IrCo2PtAl4 (R-3m)

IrCo2PtAl4 was derived from IrCo2NiAl4 (R-3m) by replacing Ni by Pt.

How was it computed?
The geometry is from r2SCAN (our DFT code, 500 eV cutoff) under symmetry constraints. Single-point runs followed with PBEsol+SOC (VASP). Values from the hybrid HSE06 (our DFT code) and PBEsol (VASP) follow a separate relaxation.

Computing times, on virtual CPUs of a shared AMD EPYC server
Method | k-points | One run
r2SCAN (our DFT code) | 10×10×10 | 2.2 min on 1 CPU
r2SCAN (VASP) | 10×10×10 | not given
PBEsol (VASP) | 10×10×10 | not given
PBEsol+SOC (VASP) | 10×10×10 | not given
MS-B86bl (VASP) | 10×10×10 | not given
r2SCAN (our DFT code, second run) | 10×10×10 | 75 s on 1 CPU
HSE06 (our DFT code) | 8×8×8 | 51 s on 12 CPUs
HISS (our DFT code) | 8×8×8 | 51 s on 12 CPUs
PBEsol+DMFT (w2dynamics) | 10×10×10 | not given
One run is the wall time to compute the 8-atom cell from scratch, at fixed geometry with those k-points, plus any analysis of its bands, orbitals and charges, which differs between methods. DMFT's k-points and times are for primitive cells, which can have fewer atoms, and one run covers its bands and all the iterations of its loop.

r2SCAN tends to overstate a metal's moments. HSE06 tends to make a metal's bands too wide and its moments too large, so a GGA is often nearer to measurement. The density of states is a broadened average over interpolated bands, and can be 20% or more from the value at the Fermi level itself. Bulk IrCo2PtAl4 was computed with parallel spins. At its relaxed geometry under PBEsol, one antiparallel start ends within 15 meV per magnetic atom, so the true order is left open. That test may not hold for r2SCAN, which finds much larger moments.

Where are the atoms?
{"space_group": "R-3m (No. 166, hexagonal axes)", "abc_angstrom": [4.176, 4.176, 20.487], "angles": [90, 90, 120], "sites": [["Al", "6c", 0, 0, 0.1265], ["Al", "6c", 0, 0, 0.3765], ["Co", "6c", 0, 0, 0.2499], ["Pt", "3a", 0, 0, 0], ["Ir", "3b", 0, 0, 0.5]]}

What is known of its stability?
At 0 K, the machine-learned potential MACE-MPA-0 finds no imaginary vibration in a supercell of 32 atoms.

What does the calculation predict?
Method | Formation energy (eV/atom) | Spin moment per atom (μB) | Volume per atom (Å³) | Density of states at E_F (states/eV per atom)
r2SCAN | −0.827 | 0.24 | 12.89 | 0.24
HSE06 | −0.953 | 0.30 | 13.14 | 0.22
PBEsol | −0.784 | 0.17 | 12.70 | 0.38
PBEsol+SOC | n/a | 0.18 | n/a | 0.38

It has no band gap in r2SCAN. It has none in HSE06 or HISS either. Dynamical mean-field theory (PBEsol+DMFT in w2dynamics; U = 7.3 eV and J = 0.88 eV on Co d) describes the paramagnet at 600 K. Such results depend on U and J. The paramagnet is a metal whose quasiparticles are damped, so its mass enhancement is rough. It has a mass enhancement of 1.9 and no large unscreened d moment.